Relaxed structures: GaAlPSb

Films of GaAlPSb with (11-20) faces were cut to different thicknesses. Each has the bulk's composition, and bare surfaces. Indices refer to the conventional cell of the ordered crystal (R3m). The in-plane lattice was held at the bulk's, and all atoms relaxed.

The (11-20) surface of GaAlPSb (R3m), 4.2 Å film, relaxed in PBEsol:
8
Lattice="7.135 0.0097 0 -2.3635 6.694 0 0 0 15.0867" pbc="T T F"
Sb 0.997 4.32 6.049
P 5.747 0.986 6.549
Ga -1.05 3.18 7.26
Al 1.474 6.593 7.338
Al 2.656 3.246 7.749
Ga -2.232 6.527 7.826
P 4.566 4.333 8.537
Sb 2.178 0.973 9.038

The (11-20) surface of GaAlPSb (R3m), 6.3 Å film, relaxed in PBEsol:
12
Lattice="7.135 0.0097 0 -2.3635 6.694 0 0 0 17.1734" pbc="T T F"
Sb 1.216 4.11 6.129
P 5.951 0.885 6.49
Al 1.506 6.614 6.89
Ga -1.092 3.169 7.028
Ga 6.806 0.076 8.587
Sb 2.175 0.973 8.587
Al 2.274 3.631 8.587
P 4.589 4.315 8.587
Ga -1.092 3.169 10.145
Al 1.506 6.614 10.283
P 5.951 0.885 10.684
Sb 1.216 4.11 11.044

The (11-20) surface of GaAlPSb (R3m), 8.3 Å film, relaxed in PBEsol:
16
Lattice="7.135 0.0097 0 -2.3635 6.694 0 0 0 19.26" pbc="T T F"
Sb 1.182 4.14 5.996
P 5.961 0.873 6.636
Al 1.537 6.537 7.049
Ga -0.998 3.165 7.162
Al 2.382 3.539 8.311
Ga 6.889 0.012 8.634
P 4.635 4.269 8.623
Sb 2.246 0.938 8.741
Sb 1.064 4.285 10.519
P 5.817 0.922 10.638
Ga 5.708 3.359 10.626
Al 3.564 0.192 10.95
Ga -2.179 6.512 12.098
Al 2.719 3.19 12.211
P 4.779 4.22 12.624
Sb 2.364 0.793 13.264
